Monoclinic PtPd2Se6 from first principles

The starting structure is a calculated one from the Alexandria database (agm005689384).

Method
Our DFT code relaxed the cell in r2SCAN+rVV10, with our DFT code's soft PAW datasets, plane waves to 500 eV, Gaussian smearing of 0.1 eV. That geometry also served for the hybrid HSE06 (our DFT code) and the hybrid HSEsol (our DFT code). A copy was also relaxed with rVV10 (our DFT code).

Computing times, on virtual CPUs of a shared Intel Xeon server
Method | k-points | One run
r2SCAN+rVV10 (our DFT code) | 8×8×8 | 3.2 min on 2 CPUs
r2SCAN+rVV10 (VASP) | 8×8×8 | not given
rVV10 (our DFT code) | 8×8×8 | 2.1 min on 2 CPUs
r2SCAN+SOC (our DFT code) | 8×8×8 | 2.2 min on 6 CPUs
r2SCAN-L (VASP) | 8×8×8 | not given
HSEsol (our DFT code) | 8×8×8 | 1.7 min on 16 CPUs
HSE06 (our DFT code) | 8×8×8 | 1.7 min on 16 CPUs
PBEsol+DMFT (w2dynamics) | 10×10×4 | not given
One run is the wall time to compute the 9-atom cell from scratch, at fixed geometry with those k-points, plus any analysis of its bands, orbitals and charges, which differs between methods. DMFT's k-points and times are for primitive cells, which can have fewer atoms, and one run covers its bands and all the iterations of its loop.

HSE06 tends to make a metal's bands too wide and its moments too large, so a GGA is often nearer to measurement. HSEsol tends to make a metal's bands too wide and its moments too large, so a GGA is often nearer to measurement. HSEsol is HSE06's screened hybrid on PBEsol in place of PBE. The density of states is a broadened average over interpolated bands, and can be 20% or more from the value at the Fermi level itself.

Structure
The crystal is monoclinic (C2/m). Its primitive cell in fractional coordinates:
a, b, c = 3.747, 6.219, 9.931 Å; α, β, γ = 55.13°, 100.88°, 107.54°
Se 0.977 0.2613 0.6927
Se 0.023 0.7387 0.3073
Se 0.6911 0.7397 0.6424
Se 0.3089 0.2603 0.3576
Se 0.6411 0.2614 0.0209
Se 0.3589 0.7386 0.9791
Pd 0.6661 0.0004 0.3318
Pd 0.3339 0.9996 0.6682
Pt 0 0 0

Properties
Property | r2SCAN+rVV10 | HSE06 | rVV10 | HSEsol
Formation energy (eV/atom) | −0.364 | n/a | −0.294 | n/a
Volume per atom (Å³) | 20.11 | n/a | 21.24 | n/a
Density of states at E_F (states/eV per atom) | 0.31 | 0.23 | 0.38 | 0.24

It has no band gap in r2SCAN+rVV10, and the states at the Fermi level are mainly Se p and Pd d. It has none in HSEsol or HSE06 either. Dynamical mean-field theory (PBEsol+DMFT in w2dynamics; U = 5.1 eV and J = 0.7 eV on Pd d; a static U of 3 eV on Se p) describes the paramagnet at 600 K. Such results depend on U and J, and some true Mott insulators stay metals. The paramagnet is a Fermi liquid. It has a mass enhancement of 1.0 and no large unscreened d moment.